Relaxed structures: TaMoC2

In TaMoC2, every Ta atom was replaced by V or W. Each began in the structure of TaMoC2, and the atoms and the lattice relaxed within its symmetry.

WMoC2 (R-3m), unstable to distortion according to a learned potential, relaxed in PBEsol (VASP):
{"group": "R-3m", "cell": {"a": 3.074, "c": 15.008}, "sites": [["C", "6c", 0, 0, 0.2491], ["Mo", "3a", 0, 0, 0], ["W", "3b", 0, 0, 0.5]]}

WMoC2 (R-3m), held on the lattice of TaMoC2, relaxed in PBEsol (VASP):
{"group": "R-3m", "cell": {"a": 3.109, "c": 15.156}, "sites": [["C", "6c", 0, 0, 0.2488], ["Mo", "3a", 0, 0, 0], ["W", "3b", 0, 0, 0.5]]}
